Relaxed structures: AgAuCu3Al5

Biaxial strain was applied to AgAuCu3Al5 in the (100) plane. Positive strain is tensile. Indices refer to the conventional cell of the ordered crystal (Cm). The atoms and the rest of the lattice relaxed, so that the only stress is the imposed one.

AgAuCu3Al5 (Cm), -1% biaxial strain in the (100) plane, relaxed in PBE (GPAW):
{"group": "Cm", "cell": {"a": 12.395, "b": 4.142, "c": 7.285, "beta": 124.42}, "sites": [["Ag", "2a", 0.1216, 0, 0.4483], ["Al", "2a", 0.1192, 0.5, 0.2107], ["Al", "2a", 0.1536, 0, 0.8493], ["Al", "2a", 0.3453, 0.5, 0.1486], ["Al", "2a", 0.3816, 0, 0.7901], ["Al", "2a", 0.4991, 0, 0.4992], ["Au", "2a", 0.3831, 0.5, 0.5542], ["Cu", "2a", 0.2406, 0.5, 0.7485], ["Cu", "2a", 0.2565, 0, 0.2473], ["Cu", "2a", 0.4995, 0.5, 0.0039]]}

AgAuCu3Al5 (Cm), -2% biaxial strain in the (100) plane, relaxed in PBE (GPAW):
{"group": "Cm", "cell": {"a": 12.387, "b": 4.1, "c": 7.211, "beta": 123.74}, "sites": [["Ag", "2a", 0.1225, 0, 0.4487], ["Al", "2a", 0.1198, 0.5, 0.2079], ["Al", "2a", 0.152, 0, 0.8494], ["Al", "2a", 0.3468, 0.5, 0.1487], ["Al", "2a", 0.3807, 0, 0.7929], ["Al", "2a", 0.499, 0, 0.4986], ["Au", "2a", 0.3822, 0.5, 0.554], ["Cu", "2a", 0.2392, 0.5, 0.7477], ["Cu", "2a", 0.2579, 0, 0.2483], ["Cu", "2a", 0.4998, 0.5, 0.0038]]}

AgAuCu3Al5 (Cm), -3% biaxial strain in the (100) plane, relaxed in PBE (GPAW):
{"group": "Cm", "cell": {"a": 12.379, "b": 4.059, "c": 7.138, "beta": 122.99}, "sites": [["Ag", "2a", 0.1236, 0, 0.4491], ["Al", "2a", 0.1206, 0.5, 0.2045], ["Al", "2a", 0.1505, 0, 0.8494], ["Al", "2a", 0.3485, 0.5, 0.1488], ["Al", "2a", 0.3797, 0, 0.7964], ["Al", "2a", 0.499, 0, 0.4982], ["Au", "2a", 0.3811, 0.5, 0.5538], ["Cu", "2a", 0.0001, 0, 0.0038], ["Cu", "2a", 0.2376, 0.5, 0.7471], ["Cu", "2a", 0.2594, 0, 0.249]]}

AgAuCu3Al5 (Cm), -3% biaxial strain in the (100) plane, other dimensions held, relaxed in PBE (GPAW):
{"group": "Cm", "cell": {"a": 12.272, "b": 4.059, "c": 7.137, "beta": 124.23}, "sites": [["Ag", "2a", 0.1216, 0, 0.4479], ["Al", "2a", 0.1201, 0.5, 0.2088], ["Al", "2a", 0.1525, 0, 0.8498], ["Al", "2a", 0.3465, 0.5, 0.148], ["Al", "2a", 0.3804, 0, 0.7931], ["Al", "2a", 0.4992, 0, 0.4983], ["Au", "2a", 0.3827, 0.5, 0.5545], ["Cu", "2a", 0.2394, 0.5, 0.7465], ["Cu", "2a", 0.2578, 0, 0.2494], ["Cu", "2a", 0.4998, 0.5, 0.0038]]}
